Relaxed structures: BeZn3Te4

Biaxial strain was applied to BeZn3Te4 in the (001) plane. Positive strain is tensile. The atoms and the rest of the lattice relaxed, so that the only stress is the imposed one.

BeZn3Te4 (I-42m), relaxed in WC (GPAW):
{"group": "I-42m", "cell": {"a": 5.944, "c": 11.867}, "sites": [["Be", "2b", 0, 0, 0.5], ["Te", "8i", 0.2368, 0.2368, 0.6197], ["Zn", "2a", 0, 0, 0], ["Zn", "4d", 0, 0.5, 0.25]]}

BeZn3Te4 (I-42m), relaxed in OFR2 (VASP):
{"group": "I-42m", "cell": {"a": 5.952, "c": 11.885}, "sites": [["Be", "2b", 0, 0, 0.5], ["Te", "8i", 0.2373, 0.2373, 0.6199], ["Zn", "2a", 0, 0, 0], ["Zn", "4d", 0, 0.5, 0.25]]}

BeZn3Te4 (I-42m), -2% biaxial strain in the (001) plane, relaxed in r2SCAN (our DFT code):
{"group": "I-42m", "cell": {"a": 5.882, "c": 12.217}, "sites": [["Be", "2b", 0, 0, 0.5], ["Te", "8i", 0.2367, 0.2367, 0.6197], ["Zn", "2a", 0, 0, 0], ["Zn", "4d", 0, 0.5, 0.25]]}

BeZn3Te4 (I-42m), -2% biaxial strain in the (001) plane, relaxed in PBEsol (our DFT code):
{"group": "I-42m", "cell": {"a": 5.832, "c": 12.127}, "sites": [["Be", "2b", 0, 0, 0.5], ["Te", "8i", 0.2362, 0.2362, 0.6195], ["Zn", "2a", 0, 0, 0], ["Zn", "4d", 0, 0.5, 0.25]]}

BeZn3Te4 (I-42m), -2% biaxial strain in the (001) plane, relaxed in WC (GPAW):
{"group": "I-42m", "cell": {"a": 5.825, "c": 12.115}, "sites": [["Be", "2b", 0, 0, 0.5], ["Te", "8i", 0.2367, 0.2367, 0.6197], ["Zn", "2a", 0, 0, 0], ["Zn", "4d", 0, 0.5, 0.25]]}

BeZn3Te4 (I-42m), -2% biaxial strain in the (001) plane, relaxed in OFR2 (VASP):
{"group": "I-42m", "cell": {"a": 5.833, "c": 12.142}, "sites": [["Be", "2b", 0, 0, 0.5], ["Te", "8i", 0.2372, 0.2372, 0.6199], ["Zn", "2a", 0, 0, 0], ["Zn", "4d", 0, 0.5, 0.25]]}

BeZn3Te4 (I-42m), -1% biaxial strain in the (001) plane, relaxed in r2SCAN (our DFT code):
{"group": "I-42m", "cell": {"a": 5.942, "c": 12.098}, "sites": [["Be", "2b", 0, 0, 0.5], ["Te", "8i", 0.2367, 0.2367, 0.6197], ["Zn", "2a", 0, 0, 0], ["Zn", "4d", 0, 0.5, 0.25]]}

BeZn3Te4 (I-42m), -1% biaxial strain in the (001) plane, relaxed in PBEsol (our DFT code):
{"group": "I-42m", "cell": {"a": 5.892, "c": 12.004}, "sites": [["Be", "2b", 0, 0, 0.5], ["Te", "8i", 0.2363, 0.2363, 0.6195], ["Zn", "2a", 0, 0, 0], ["Zn", "4d", 0, 0.5, 0.25]]}

BeZn3Te4 (I-42m), -1% biaxial strain in the (001) plane, relaxed in WC (GPAW):
{"group": "I-42m", "cell": {"a": 5.884, "c": 11.992}, "sites": [["Be", "2b", 0, 0, 0.5], ["Te", "8i", 0.2367, 0.2367, 0.6197], ["Zn", "2a", 0, 0, 0], ["Zn", "4d", 0, 0.5, 0.25]]}

BeZn3Te4 (I-42m), -1% biaxial strain in the (001) plane, relaxed in OFR2 (VASP):
{"group": "I-42m", "cell": {"a": 5.892, "c": 12.016}, "sites": [["Be", "2b", 0, 0, 0.5], ["Te", "8i", 0.2373, 0.2373, 0.6199], ["Zn", "2a", 0, 0, 0], ["Zn", "4d", 0, 0.5, 0.25]]}

BeZn3Te4 (I-42m), +1% biaxial strain in the (001) plane, relaxed in r2SCAN (our DFT code):
{"group": "I-42m", "cell": {"a": 6.062, "c": 11.856}, "sites": [["Be", "2b", 0, 0, 0.5], ["Te", "8i", 0.2368, 0.2368, 0.6198], ["Zn", "2a", 0, 0, 0], ["Zn", "4d", 0, 0.5, 0.25]]}

BeZn3Te4 (I-42m), +1% biaxial strain in the (001) plane, relaxed in PBEsol (our DFT code):
{"group": "I-42m", "cell": {"a": 6.011, "c": 11.754}, "sites": [["Be", "2b", 0, 0, 0.5], ["Te", "8i", 0.2364, 0.2364, 0.6195], ["Zn", "2a", 0, 0, 0], ["Zn", "4d", 0, 0.5, 0.25]]}

BeZn3Te4 (I-42m), +1% biaxial strain in the (001) plane, relaxed in WC (GPAW):
{"group": "I-42m", "cell": {"a": 6.003, "c": 11.739}, "sites": [["Be", "2b", 0, 0, 0.5], ["Te", "8i", 0.2369, 0.2369, 0.6197], ["Zn", "2a", 0, 0, 0], ["Zn", "4d", 0, 0.5, 0.25]]}

BeZn3Te4 (I-42m), +1% biaxial strain in the (001) plane, relaxed in OFR2 (VASP):
{"group": "I-42m", "cell": {"a": 6.011, "c": 11.755}, "sites": [["Be", "2b", 0, 0, 0.5], ["Te", "8i", 0.2374, 0.2374, 0.6199], ["Zn", "2a", 0, 0, 0], ["Zn", "4d", 0, 0.5, 0.25]]}

BeZn3Te4 (I-42m), +2% biaxial strain in the (001) plane, relaxed in r2SCAN (our DFT code):
{"group": "I-42m", "cell": {"a": 6.122, "c": 11.731}, "sites": [["Be", "2b", 0, 0, 0.5], ["Te", "8i", 0.2368, 0.2368, 0.6198], ["Zn", "2a", 0, 0, 0], ["Zn", "4d", 0, 0.5, 0.25]]}

BeZn3Te4 (I-42m), +2% biaxial strain in the (001) plane, relaxed in PBEsol (our DFT code):
{"group": "I-42m", "cell": {"a": 6.07, "c": 11.626}, "sites": [["Be", "2b", 0, 0, 0.5], ["Te", "8i", 0.2364, 0.2364, 0.6195], ["Zn", "2a", 0, 0, 0], ["Zn", "4d", 0, 0.5, 0.25]]}

BeZn3Te4 (I-42m), +2% biaxial strain in the (001) plane, relaxed in WC (GPAW):
{"group": "I-42m", "cell": {"a": 6.063, "c": 11.609}, "sites": [["Be", "2b", 0, 0, 0.5], ["Te", "8i", 0.2369, 0.2369, 0.6197], ["Zn", "2a", 0, 0, 0], ["Zn", "4d", 0, 0.5, 0.25]]}

BeZn3Te4 (I-42m), +2% biaxial strain in the (001) plane, relaxed in OFR2 (VASP):
{"group": "I-42m", "cell": {"a": 6.071, "c": 11.619}, "sites": [["Be", "2b", 0, 0, 0.5], ["Te", "8i", 0.2374, 0.2374, 0.6199], ["Zn", "2a", 0, 0, 0], ["Zn", "4d", 0, 0.5, 0.25]]}

BeZn3Te4 (I-42m), +2% biaxial strain in the (001) plane, other dimensions held, relaxed in r2SCAN (our DFT code):
{"group": "I-42m", "cell": {"a": 6.122, "c": 11.979}, "sites": [["Be", "2b", 0, 0, 0.5], ["Te", "8i", 0.237, 0.237, 0.6199], ["Zn", "2a", 0, 0, 0], ["Zn", "4d", 0, 0.5, 0.25]]}

BeZn3Te4 (I-42m), +2% biaxial strain in the (001) plane, other dimensions held, relaxed in PBEsol (our DFT code):
{"group": "I-42m", "cell": {"a": 6.07, "c": 11.88}, "sites": [["Be", "2b", 0, 0, 0.5], ["Te", "8i", 0.2366, 0.2366, 0.6196], ["Zn", "2a", 0, 0, 0], ["Zn", "4d", 0, 0.5, 0.25]]}

BeZn3Te4 (I-42m), +2% biaxial strain in the (001) plane, other dimensions held, relaxed in WC (GPAW):
{"group": "I-42m", "cell": {"a": 6.063, "c": 11.867}, "sites": [["Be", "2b", 0, 0, 0.5], ["Te", "8i", 0.2371, 0.2371, 0.6198], ["Zn", "2a", 0, 0, 0], ["Zn", "4d", 0, 0.5, 0.25]]}

BeZn3Te4 (I-42m), +2% biaxial strain in the (001) plane, other dimensions held, relaxed in OFR2 (VASP):
{"group": "I-42m", "cell": {"a": 6.071, "c": 11.885}, "sites": [["Be", "2b", 0, 0, 0.5], ["Te", "8i", 0.2376, 0.2376, 0.6201], ["Zn", "2a", 0, 0, 0], ["Zn", "4d", 0, 0.5, 0.25]]}
